Relaxed structures: SiO2

Biaxial strain was applied to SiO2 in the (001) plane. Positive strain is tensile. The atoms and the rest of the lattice relaxed, so that the only stress is the imposed one.

SiO2 (C2221), relaxed in PBE+D3(BJ) (SIESTA):
{"group": "C222_1", "cell": {"a": 4.617, "b": 8.702, "c": 7.931}, "sites": [["O", "4a", 0.2073, 0, 0.5], ["O", "4b", 0, 0.3657, 0.75], ["O", "8c", 0.1161, 0.295, 0.4277], ["Si", "8c", 0.1382, 0.3403, 0.9362]]}

SiO2 (C2221), -2.4% biaxial strain in the (001) plane, relaxed in PBE (VASP):
{"group": "C222_1", "cell": {"a": 4.927, "b": 8.709, "c": 8.392}, "sites": [["O", "4a", 0.1966, 0.5, 0], ["O", "4b", 0, 0.3473, 0.75], ["O", "8c", 0.1822, 0.2918, 0.4561], ["Si", "8c", 0.0808, 0.3363, 0.9362]]}

SiO2 (C2221), -2.4% biaxial strain in the (001) plane, relaxed in PBE+D3(BJ) (SIESTA):
{"group": "C222_1", "cell": {"a": 4.507, "b": 8.494, "c": 7.972}, "sites": [["O", "4a", 0.1868, 0, 0.5], ["O", "4b", 0, 0.369, 0.75], ["O", "8c", 0.1168, 0.3024, 0.4266], ["Si", "8c", 0.1423, 0.341, 0.9345]]}

SiO2 (C2221), -1.2% biaxial strain in the (001) plane, relaxed in PBE (VASP):
{"group": "C222_1", "cell": {"a": 4.988, "b": 8.816, "c": 8.385}, "sites": [["O", "4a", 0.182, 0.5, 0.5], ["O", "4b", 0, 0.3452, 0.25], ["O", "8c", 0.1809, 0.2864, 0.9574], ["Si", "8c", 0.0779, 0.3359, 0.4367]]}

SiO2 (C2221), -1.2% biaxial strain in the (001) plane, relaxed in PBE+D3(BJ) (SIESTA):
{"group": "C222_1", "cell": {"a": 4.562, "b": 8.599, "c": 7.948}, "sites": [["O", "4a", 0.1968, 0, 0], ["O", "4b", 0, 0.3676, 0.25], ["O", "8c", 0.1167, 0.2988, 0.9271], ["Si", "8c", 0.1403, 0.3407, 0.4354]]}

SiO2 (C2221), +1.2% biaxial strain in the (001) plane, relaxed in PBE (VASP):
{"group": "C222_1", "cell": {"a": 5.109, "b": 9.03, "c": 8.39}, "sites": [["O", "4a", 0.1446, 0.5, 0.5], ["O", "4b", 0, 0.3406, 0.25], ["O", "8c", 0.1804, 0.2737, 0.9615], ["Si", "8c", 0.0691, 0.335, 0.4378]]}

SiO2 (C2221), +1.2% biaxial strain in the (001) plane, relaxed in PBE+D3(BJ) (SIESTA):
{"group": "C222_1", "cell": {"a": 4.673, "b": 8.808, "c": 7.916}, "sites": [["O", "4a", 0.2185, 0, 0], ["O", "4b", 0, 0.3636, 0.25], ["O", "8c", 0.1153, 0.291, 0.9284], ["Si", "8c", 0.136, 0.3399, 0.437]]}

SiO2 (C2221), +2.4% biaxial strain in the (001) plane, relaxed in PBE (VASP):
{"group": "C222_1", "cell": {"a": 5.169, "b": 9.137, "c": 8.402}, "sites": [["O", "4a", 0.1192, 0.5, 0], ["O", "4b", 0, 0.3379, 0.75], ["O", "8c", 0.1803, 0.2654, 0.4648], ["Si", "8c", 0.063, 0.3345, 0.9383]]}

SiO2 (C2221), +2.4% biaxial strain in the (001) plane, other dimensions held, relaxed in PBE (VASP):
{"group": "C222_1", "cell": {"a": 5.169, "b": 9.137, "c": 8.386}, "sites": [["O", "4a", 0.1205, 0.5, 0], ["O", "4b", 0, 0.3379, 0.75], ["O", "8c", 0.1791, 0.2654, 0.4643], ["Si", "8c", 0.064, 0.3345, 0.9384]]}

SiO2 (C2221), +2.4% biaxial strain in the (001) plane, other dimensions held, relaxed in PBE+D3(BJ) (SIESTA):
{"group": "C222_1", "cell": {"a": 4.729, "b": 8.912, "c": 7.93}, "sites": [["O", "4a", 0.2323, 0, 0.5], ["O", "4b", 0, 0.3607, 0.75], ["O", "8c", 0.1156, 0.2868, 0.4297], ["Si", "8c", 0.1324, 0.3394, 0.9377]]}
